Crystal record: Al2IrCrO8 (Cmmm)

Al2IrCrO8 was modelled from Sc2IrCrO8 (Cmmm) by replacing Sc by Al.

Method
The geometry is from r2SCAN (VASP, 520 eV cutoff) under symmetry constraints. Single-point runs followed with MS-B86bl (VASP). Values from PBEsol (VASP) and the machine-learned potential PET-OMat-S follow a separate relaxation.

Computing times, on virtual CPUs of a shared Intel Xeon server
Method | k-points | One run
r2SCAN (VASP) | 7×7×5 | not given
r2SCAN (GPAW) | 7×7×5 | 7.2 min on 8 CPUs
PBEsol (VASP) | 7×7×5 | not given
MS-B86bl (VASP) | 7×7×5 | not given
HSE06 (VASP) | 4×4×3 | not given
PET-OMat-S | n/a | under 1 s on 1 CPU
One run is the wall time to compute the 12-atom cell from scratch, at fixed geometry with those k-points, plus any analysis of its bands, orbitals and charges, which differs between methods.

r2SCAN tends to overstate a metal's moments. r2SCAN often misses the gap of magnetic compounds like this one. MS-B86bl is a meta-GGA “made simple”, meant for molecules on metals. The density of states is a broadened average over interpolated bands, and can be 20% or more from the value at the Fermi level itself. The spins were started parallel, and another order may lie lower.

Structure
The crystal is orthorhombic (Cmmm). Its primitive cell in extended XYZ format, in Å:
12
Lattice="3.0841 -3.1575 0 3.0841 3.1575 0 0 0 5.8672" pbc="T T T"
O 1.232 0 0
O 4.936 0 0
O 1.186 0 2.934
O 4.982 0 2.934
O 3.084 -1.265 1.437
O 3.084 1.265 4.43
O 3.084 1.265 1.437
O 3.084 -1.265 4.43
Al 0 0 1.427
Al 0 0 4.44
Cr 3.084 0 0
Ir 3.084 0 2.934

Properties
Property | Method and value
Formation energy (eV/atom) | r2SCAN gives −2.129, PBEsol gives −2.007
Spin moment per atom (μB) | r2SCAN gives 0.25, PBEsol gives 0.21, MS-B86bl gives 0.21
Volume per atom (Å³) | r2SCAN gives 9.52, PBEsol gives 9.49, PET-OMat-S gives 9.87
Bulk modulus (GPa) | PET-OMat-S gives 206
Density of states within 0.4 eV of E_F (states/eV per atom) | r2SCAN gives 0.30, PBEsol gives 0.44, MS-B86bl gives 0.38

It has no band gap in r2SCAN, and the states at the Fermi level are mainly O p, Ir d and Cr d.

Stability
At 0 K, PET-OMat-S finds no imaginary vibration in a supercell of 48 atoms.